Relaxed structures: CdTe

Films of CdTe with (10-10) faces were cut to different thicknesses. Each has the bulk's composition, and bare surfaces. The in-plane lattice was held at the bulk's, and all atoms relaxed.

The (10-10) surface of CdTe (P63mc), 4.0 Å film, relaxed in PBEsol (Quantum ESPRESSO):
4
Lattice="4.592 0 0 0 7.5301 0 0 0 14.319" pbc="T T F"
Te 2.296 4.885 6.114
Cd 0 3.586 6.978
Cd 2.296 7.351 7.341
Te 0 1.12 8.205

The (10-10) surface of CdTe (P63mc), 7.9 Å film, relaxed in PBEsol (Quantum ESPRESSO):
8
Lattice="4.592 0 0 0 7.5301 0 0 0 18.2759" pbc="T T F"
Te 2.296 4.672 6.198
Cd 2.296 7.185 7.216
Cd 0 4.001 7.658
Te 0 1.084 7.894
Te 0 4.849 10.382
Cd 0 0.236 10.617
Cd 2.296 3.42 11.06
Te 2.296 0.907 12.078

The (10-10) surface of CdTe (P63mc), 11.9 Å film, relaxed in PBEsol (Quantum ESPRESSO):
12
Lattice="4.592 0 0 0 7.5301 0 0 0 22.2328" pbc="T T F"
Te 2.296 4.619 6.205
Cd 2.296 7.141 7.189
Cd 0 3.955 7.671
Te 0 1.047 7.853
Te 0 4.795 10.381
Cd 0 0.093 10.525
Cd 2.296 3.858 11.708
Te 2.296 1.029 11.852
Te 2.296 4.812 14.38
Cd 2.296 0.19 14.562
Cd 0 3.376 15.044
Te 0 0.854 16.028

The (10-10) surface of CdTe (P63mc), 15.8 Å film, relaxed in PBEsol (Quantum ESPRESSO):
16
Lattice="4.592 0 0 0 7.5301 0 0 0 26.1897" pbc="T T F"
Te 2.296 4.591 6.206
Cd 2.296 7.12 7.171
Cd 0 3.939 7.678
Te 0 1.027 7.826
Te 0 4.769 10.389
Cd 0 0.064 10.492
Cd 2.296 3.834 11.719
Te 2.296 1.012 11.812
Te 2.296 4.777 14.377
Cd 2.296 0.069 14.471
Cd 0 3.829 15.698
Te 0 1.004 15.801
Te 0 4.792 18.364
Cd 0 0.174 18.511
Cd 2.296 3.355 19.019
Te 2.296 0.826 19.983
